Relaxed structures: In3GaP4

One point defect at a time was put into In3GaP4: P vacancy (site 2 of 4); In-on-Ga antisite; In vacancy (site 2 of 3). The perfect cell has 32 atoms. Its lattice was held, and the atoms relaxed.

In3GaP4 (P1), relaxed in PBEsol:
32
Lattice="-6.7628 -6.1128 -0.0042 -5.5375 2.0375 -6.9653 1.2253 -8.1505 -6.9613" pbc="T T T"
P -10.494 -10.189 -12.516
In -7.978 -10.189 -12.147
P -7.245 -8.151 -10.854
Ga -4.921 -8.149 -10.45
Ga -4.921 -4.074 -10.45
P -4.375 -10.187 -9.262
P -4.375 -6.112 -9.262
P -4.375 -2.037 -9.262
In -8.644 -8.15 -8.751
In -8.644 -4.075 -8.751
In -1.881 -6.112 -8.747
P -8.032 -10.188 -7.41
P -1.269 -8.151 -7.405
P -8.032 -6.113 -7.41
P -8.032 -2.038 -7.41
In -5.537 -10.188 -6.967
In -5.537 -6.113 -6.967
In -5.537 -2.038 -6.967
P -4.956 -8.151 -5.551
P -4.956 -4.076 -5.551
P -4.956 -0.001 -5.55
In -2.441 -8.151 -5.181
In -9.204 -6.113 -5.185
In -2.441 -4.076 -5.181
P -1.707 -6.114 -3.889
P -8.47 -4.076 -3.893
P -1.707 -2.038 -3.889
Ga -6.146 -8.149 -3.489
Ga -6.146 -4.074 -3.489
P -5.6 -6.112 -2.301
In -3.107 -2.037 -1.786
In -6.762 -6.113 -0.006

A neutral P vacancy (site 2 of 4) in In3GaP4 (P1), 32-atom cell, relaxed in PBEsol:
31
Lattice="-6.7628 -6.1128 -0.0042 -5.5375 2.0375 -6.9653 1.2253 -8.1505 -6.9613" pbc="T T T"
P -10.525 -10.212 -12.556
In -7.989 -10.249 -12.11
P -7.258 -8.092 -10.972
Ga -4.939 -8.151 -10.458
Ga -4.892 -4.108 -10.456
P -4.387 -2.045 -9.281
P -4.333 -10.154 -9.244
P -4.297 -6.164 -9.231
In -8.644 -8.158 -8.821
In -8.632 -4.082 -8.791
In -1.794 -6.398 -8.448
P -8.064 -10.217 -7.395
P -8.047 -6.125 -7.411
P -8.047 -2.013 -7.407
In 1.073 -8.132 -7.052
In -5.565 -10.174 -6.981
In -5.544 -6.116 -6.984
In -5.543 -2.038 -6.967
P -4.931 -8.148 -5.581
P -4.948 -4.077 -5.551
P -5.006 0.045 -5.592
In -2.345 -8.132 -5.542
In -9.222 -6.078 -5.173
In -2.425 -4.04 -5.113
P -1.69 -6.186 -3.96
P -1.745 -1.978 -3.79
P -8.496 -4.105 -3.744
Ga -6.146 -8.143 -3.515
Ga -6.13 -4.057 -3.489
P -5.606 -6.108 -2.324
In -3.054 -1.792 -1.549

A neutral In-on-Ga antisite in In3GaP4 (P1), 32-atom cell, relaxed in PBEsol:
32
Lattice="-6.7628 -6.1128 -0.0042 -5.5375 2.0375 -6.9653 1.2253 -8.1505 -6.9613" pbc="T T T"
P -10.524 -10.22 -12.513
In -8.016 -10.215 -12.159
P -7.382 -8.154 -10.883
In -4.911 -8.15 -10.438
Ga -4.924 -4.047 -10.445
P -4.394 -2.024 -9.275
P -4.343 -10.308 -9.183
P -4.333 -5.992 -9.192
In -8.647 -4.075 -8.757
In -8.679 -8.148 -8.737
In -1.845 -6.088 -8.733
P -8.013 -10.168 -7.396
P -1.284 -8.153 -7.412
P -8.01 -6.11 -7.43
P -8.022 -2.06 -7.393
In -5.531 -2.062 -6.987
In -5.531 -10.2 -6.926
In -5.534 -6.081 -6.945
P -4.885 -0.001 -5.674
P -4.974 -8.134 -5.558
P -4.947 -4.061 -5.53
In -2.47 -8.128 -5.196
In -9.166 -6.11 -5.206
In -2.434 -4.075 -5.176
P -1.708 -6.114 -3.889
P -8.464 -4.077 -3.894
P -1.71 -2.034 -3.889
Ga -6.151 -8.146 -3.495
Ga -6.143 -4.103 -3.484
P -5.597 -6.125 -2.32
In -3.079 -2.064 -1.77
In -6.776 -6.108 -0.048

A neutral In vacancy (site 2 of 3) in In3GaP4 (P1), 32-atom cell, spin-polarized, relaxed in PBEsol:
31
Lattice="-6.7628 -6.1128 -0.0042 -5.5375 2.0375 -6.9653 1.2253 -8.1505 -6.9613" pbc="T T T"
P -10.493 -10.205 -12.514
In -7.959 -10.267 -12.121
P -7.256 -8.153 -10.811
Ga -4.886 -8.151 -10.517
Ga -4.913 -4.067 -10.433
P -4.384 -10.2 -9.294
P -4.403 -6.123 -9.246
P -4.391 -2.008 -9.248
In -1.851 -6.159 -8.878
In -8.642 -8.045 -8.641
In -8.629 -4.162 -8.623
P -8.032 -10.213 -7.457
P -1.253 -8.164 -7.437
P -8.023 -1.994 -7.433
In -5.527 -10.199 -6.981
P -8.205 -6.115 -7.009
In -5.642 -6.106 -6.952
In -5.515 -1.956 -6.908
In -5.505 1.948 -6.922
P -4.957 -8.147 -5.562
P -4.945 -4.074 -5.561
P -4.726 0 -5.492
In -2.436 -8.152 -5.196
In -2.417 -4 -5.168
P -8.499 -4.334 -4.094
P -1.73 -1.77 -4.118
P -1.726 -6.1 -3.839
Ga -6.2 -8.122 -3.507
Ga -6.196 -4.104 -3.519
P -5.585 -6.117 -2.283
In -3.067 -2.014 -1.942
